Crystal record: InGa3AlP5 (Imm2)

InGa3AlP5 was built from InGa3AlSb5 (Imm2; itself made from GaSb by substitution) by replacing Sb by P.

Structure relaxed by PBE in the program Quantum ESPRESSO. Also run on that structure: r2SCAN+D3(BJ) (VASP). Relaxed separately: the machine-learned potential SevenNet-0.

Computing times, on virtual CPUs of a shared server
Method | k-points | One run
PBE (Quantum ESPRESSO) | 7×7×7 | 7.4 min on 8 CPUs
r2SCAN+D3(BJ) (VASP) | 7×7×7 | not given
SevenNet-0 | n/a | under 1 s on 1 CPU
One run is the wall time to compute the 10-atom cell from scratch, at fixed geometry with those k-points, plus any analysis of its bands, orbitals and charges, which differs between methods.

The formation energy's elemental references include orthorhombic P.

data_InGa3AlP5
_symmetry_space_group_name_H-M 'Imm2'
_symmetry_Int_Tables_number 44
_cell_length_a 3.953
_cell_length_b 3.956
_cell_length_c 28.065
_cell_angle_alpha 90
_cell_angle_beta 90
_cell_angle_gamma 90
loop_
_atom_site_label
_atom_site_fract_x
_atom_site_fract_y
_atom_site_fract_z
Al1 0 0 0.7954
Ga1 0 0 0.0047
Ga2 0 0 0.1986
Ga3 0 0 0.6017
In1 0 0 0.3999
P1 0 0.5 0.4566
P2 0.5 0 0.3428
P3 0 0.5 0.2472
P4 0.5 0 0.1501
P5 0 0.5 0.0532

Al has 4 P at 2.38 to 2.39 Å; In has 4 P at 2.54 Å; Ga has 4 P at 2.39 to 2.40 Å.

Method | Band gap (eV) | Formation energy (eV/atom) | Volume per atom (Å³) | Bulk modulus (GPa)
PBE | 1.40 | −0.417 | 21.94 | n/a
SevenNet-0 | n/a | −0.420 | 21.84 | 72
r2SCAN+D3(BJ) | 1.82 | n/a | n/a | n/a

In PBE the gap is direct; the valence edge is mainly P p; the conduction edge is mainly Ga s and P s.

At 0 K, SevenNet-0 finds no imaginary vibration in a supercell of 40 atoms.